Relaxed structures: CuAlOTe

In CuAlOTe, every Al atom was replaced by Ga or In. Each began in the structure of CuAlOTe, and the atoms and the lattice relaxed within its symmetry.

CuAlOTe (P4/nmm), unstable to distortion according to a learned potential, relaxed in PBEsol (VASP):
{"group": "P4/nmm", "origin": 2, "cell": {"a": 3.571, "c": 9.561}, "sites": [["Al", "2c", 0.25, 0.25, 0.5837], ["Cu", "2a", 0.25, 0.75, 0], ["O", "2b", 0.25, 0.75, 0.5], ["Te", "2c", 0.25, 0.25, 0.2006]]}

CuAlOTe (P4/nmm), unstable to distortion according to a learned potential, relaxed in BEEF-vdW (VASP):
{"group": "P4/nmm", "origin": 2, "cell": {"a": 3.624, "c": 9.845}, "sites": [["Al", "2c", 0.25, 0.25, 0.581], ["Cu", "2a", 0.25, 0.75, 0], ["O", "2b", 0.25, 0.75, 0.5], ["Te", "2c", 0.25, 0.25, 0.2004]]}

CuGaOTe (P4/nmm), unstable to distortion according to a learned potential, relaxed in PBEsol (VASP):
{"group": "P4/nmm", "origin": 2, "cell": {"a": 3.651, "c": 9.753}, "sites": [["Cu", "2a", 0.25, 0.75, 0], ["Ga", "2c", 0.25, 0.25, 0.5913], ["O", "2b", 0.25, 0.75, 0.5], ["Te", "2c", 0.25, 0.25, 0.1905]]}

CuGaOTe (P4/nmm), unstable to distortion according to a learned potential, relaxed in BEEF-vdW (VASP):
{"group": "P4/nmm", "origin": 2, "cell": {"a": 3.755, "c": 10.261}, "sites": [["Cu", "2a", 0.25, 0.75, 0], ["Ga", "2c", 0.25, 0.25, 0.5862], ["O", "2b", 0.25, 0.75, 0.5], ["Te", "2c", 0.25, 0.25, 0.1822]]}

CuInOTe (P4/nmm), unstable to distortion according to a learned potential, relaxed in PBEsol (VASP):
{"group": "P4/nmm", "origin": 2, "cell": {"a": 3.884, "c": 9.507}, "sites": [["Cu", "2a", 0.25, 0.75, 0], ["In", "2c", 0.25, 0.25, 0.6079], ["O", "2b", 0.25, 0.75, 0.5], ["Te", "2c", 0.25, 0.25, 0.1835]]}

CuInOTe (P4/nmm), unstable to distortion according to a learned potential, relaxed in BEEF-vdW (VASP):
{"group": "P4/nmm", "origin": 2, "cell": {"a": 3.985, "c": 9.892}, "sites": [["Cu", "2a", 0.25, 0.75, 0], ["In", "2c", 0.25, 0.25, 0.6036], ["O", "2b", 0.25, 0.75, 0.5], ["Te", "2c", 0.25, 0.25, 0.1793]]}

CuGaOTe (P4/nmm), held on the lattice of CuAlOTe, relaxed in r2SCAN (VASP):
{"group": "P4/nmm", "origin": 2, "cell": {"a": 3.591, "c": 9.615}, "sites": [["Cu", "2a", 0.25, 0.75, 0], ["Ga", "2c", 0.25, 0.25, 0.5931], ["O", "2b", 0.25, 0.75, 0.5], ["Te", "2c", 0.25, 0.25, 0.1954]]}

CuGaOTe (P4/nmm), held on the lattice of CuAlOTe, relaxed in PBEsol (VASP):
{"group": "P4/nmm", "origin": 2, "cell": {"a": 3.571, "c": 9.561}, "sites": [["Cu", "2a", 0.25, 0.75, 0], ["Ga", "2c", 0.25, 0.25, 0.5955], ["O", "2b", 0.25, 0.75, 0.5], ["Te", "2c", 0.25, 0.25, 0.197]]}

CuGaOTe (P4/nmm), held on the lattice of CuAlOTe, relaxed in BEEF-vdW (VASP):
{"group": "P4/nmm", "origin": 2, "cell": {"a": 3.625, "c": 9.841}, "sites": [["Cu", "2a", 0.25, 0.75, 0], ["Ga", "2c", 0.25, 0.25, 0.5936], ["O", "2b", 0.25, 0.75, 0.5], ["Te", "2c", 0.25, 0.25, 0.195]]}
